Relaxed structures: Ga3AlAs3Sb

In Ga3AlAs3Sb, every Sb atom was replaced by P or Bi. Each began in the structure of Ga3AlAs3Sb, and the atoms and the lattice relaxed within its symmetry.

Ga3AlAs3Sb (Amm2), relaxed in r2SCAN+D4 (VASP):
{"group": "Amm2", "cell": {"a": 4.078, "b": 8.16, "c": 11.537}, "sites": [["Al", "2b", 0.5, 0, 0.5014], ["As", "2a", 0, 0, 0.625], ["As", "4e", 0.5, 0.2492, 0.3752], ["Ga", "2b", 0.5, 0, 0.9899], ["Ga", "4d", 0, 0.2405, 0.7542], ["Sb", "2a", 0, 0, 0.1249]]}

Ga3AlAs3P (Amm2), relaxed in r2SCAN+D4 (VASP):
{"group": "Amm2", "cell": {"a": 3.959, "b": 7.913, "c": 11.179}, "sites": [["Al", "2b", 0.5, 0, 0.4998], ["As", "2a", 0, 0, 0.6245], ["As", "4e", 0.5, 0.2498, 0.8751], ["Ga", "2b", 0.5, 0, 0.0047], ["Ga", "4d", 0, 0.2457, 0.2478], ["P", "2a", 0, 0, 0.1251]]}

Ga3AlAs3Bi (Amm2), relaxed in PBEsol (VASP):
{"group": "Amm2", "cell": {"a": 4.12, "b": 8.26, "c": 11.676}, "sites": [["Al", "2b", 0.5, 0, 0.5017], ["As", "2a", 0, 0, 0.6254], ["As", "4e", 0.5, 0.2492, 0.3749], ["Bi", "2a", 0, 0, 0.1256], ["Ga", "2b", 0.5, 0, 0.9857], ["Ga", "4d", 0, 0.2367, 0.7559]]}

Ga3AlAs3Bi (Amm2), relaxed in r2SCAN+D4 (VASP):
{"group": "Amm2", "cell": {"a": 4.109, "b": 8.24, "c": 11.652}, "sites": [["Al", "2b", 0.5, 0, 0.5017], ["As", "2a", 0, 0, 0.6251], ["As", "4e", 0.5, 0.2491, 0.3751], ["Bi", "2a", 0, 0, 0.1255], ["Ga", "2b", 0.5, 0, 0.9857], ["Ga", "4d", 0, 0.2366, 0.7558]]}
